Relaxed structures: PtCuAl3

One point defect at a time was put into PtCuAl3: Cu-on-Al antisite (next to 3 Cu and 3 Pt); Al-on-Cu antisite; Pt vacancy. The perfect cell has 30 atoms. Its lattice was held, and the atoms relaxed.

A neutral Cu-on-Al antisite (next to 3 Cu and 3 Pt) in PtCuAl3 (P3m1), 30-atom cell, relaxed in PBE (VASP):
{"group": "P31m", "cell": {"a": 7.341, "c": 10.149}, "sites": [["Al", "1a", 0, 0, 0.4885], ["Al", "2b", "1/3", "2/3", 0.4916], ["Al", "2b", "1/3", "2/3", 0.9915], ["Al", "3c", 0, 0.3244, 0.1755], ["Al", "3c", 0, 0.3381, 0.6783], ["Al", "3c", 0, 0.6625, 0.3218], ["Al", "3c", 0, 0.6765, 0.8259], ["Cu", "1a", 0, 0, 0.0168], ["Cu", "3c", 0, 0.6653, 0.0795], ["Cu", "3c", 0, 0.6689, 0.5804], ["Pt", "3c", 0, 0.3327, 0.4244], ["Pt", "3c", 0, 0.3401, 0.9238]]}

A neutral Al-on-Cu antisite in PtCuAl3 (P3m1), 30-atom cell, relaxed in PBE (VASP):
{"group": "P31m", "cell": {"a": 7.341, "c": 10.149}, "sites": [["Al", "1a", 0, 0, 0.0715], ["Al", "1a", 0, 0, 0.3243], ["Al", "1a", 0, 0, 0.8095], ["Al", "2b", "1/3", "2/3", 0.3269], ["Al", "2b", "1/3", "2/3", 0.8238], ["Al", "3c", 0, 0.3344, 0.4951], ["Al", "3c", 0, 0.3489, 0.9854], ["Al", "3c", 0, 0.6504, 0.1817], ["Al", "3c", 0, 0.6635, 0.6789], ["Cu", "1a", 0, 0, 0.5754], ["Cu", "2b", "1/3", "2/3", 0.084], ["Cu", "2b", "1/3", "2/3", 0.5835], ["Pt", "3c", 0, 0.6674, 0.4261], ["Pt", "3c", 0, 0.681, 0.9272]]}

A neutral Pt vacancy in PtCuAl3 (P3m1), 30-atom cell, relaxed in PBE (VASP):
{"group": "P31m", "cell": {"a": 7.341, "c": 10.149}, "sites": [["Al", "1a", 0, 0, 0.1947], ["Al", "1a", 0, 0, 0.6639], ["Al", "2b", "1/3", "2/3", 0.1788], ["Al", "2b", "1/3", "2/3", 0.6791], ["Al", "3c", 0, 0.3316, 0.8223], ["Al", "3c", 0, 0.3363, 0.3243], ["Al", "3c", 0, 0.6675, 0.9903], ["Al", "3c", 0, 0.6877, 0.4923], ["Cu", "3c", 0, 0.333, 0.0815], ["Cu", "3c", 0, 0.3355, 0.5787], ["Pt", "1a", 0, 0, 0.9253], ["Pt", "2b", "1/3", "2/3", 0.4267], ["Pt", "2b", "1/3", "2/3", 0.9265]]}
